Relaxed structures: ZrMnAuIn

Biaxial strain was applied to ZrMnAuIn in the (110) plane. Positive strain is tensile. The atoms and the rest of the lattice relaxed, so that the only stress is the imposed one.

ZrMnAuIn (P4mm), spin-polarized, relaxed in PBE (VASP):
{"group": "P4mm", "cell": {"a": 3.461, "c": 6.415}, "sites": [["Au", "1b", 0.5, 0.5, 0.7369], ["In", "1a", 0, 0, 0.011], ["Mn", "1b", 0.5, 0.5, 0.2623], ["Zr", "1a", 0, 0, 0.4898]]}

ZrMnAuIn (P4mm), +1% biaxial strain in the (110) plane, spin-polarized, relaxed in PBE (VASP):
{"group": "Cmm2", "cell": {"a": 4.859, "b": 4.943, "c": 6.479}, "sites": [["Au", "2b", 0, 0.5, 0.2643], ["In", "2a", 0, 0, 0.9889], ["Mn", "2b", 0, 0.5, 0.737], ["Zr", "2a", 0, 0, 0.5098]]}

ZrMnAuIn (P4mm), +2% biaxial strain in the (110) plane, spin-polarized, relaxed in PBE (VASP):
{"group": "Cmm2", "cell": {"a": 4.826, "b": 4.992, "c": 6.543}, "sites": [["Au", "2b", 0, 0.5, 0.2655], ["In", "2a", 0, 0, 0.989], ["Mn", "2b", 0, 0.5, 0.7362], ["Zr", "2a", 0, 0, 0.5094]]}

ZrMnAuIn (P4mm), +3% biaxial strain in the (110) plane, spin-polarized, relaxed in PBE (VASP):
{"group": "Cmm2", "cell": {"a": 4.794, "b": 5.041, "c": 6.607}, "sites": [["Au", "2b", 0, 0.5, 0.2666], ["In", "2a", 0, 0, 0.9892], ["Mn", "2b", 0, 0.5, 0.7353], ["Zr", "2a", 0, 0, 0.5089]]}

ZrMnAuIn (P4mm), +3% biaxial strain in the (110) plane, other dimensions held, spin-polarized, relaxed in PBE (VASP):
{"group": "Cmm2", "cell": {"a": 4.894, "b": 5.041, "c": 6.607}, "sites": [["Au", "2b", 0, 0.5, 0.2693], ["In", "2a", 0, 0, 0.9897], ["Mn", "2b", 0, 0.5, 0.7336], ["Zr", "2a", 0, 0, 0.5075]]}
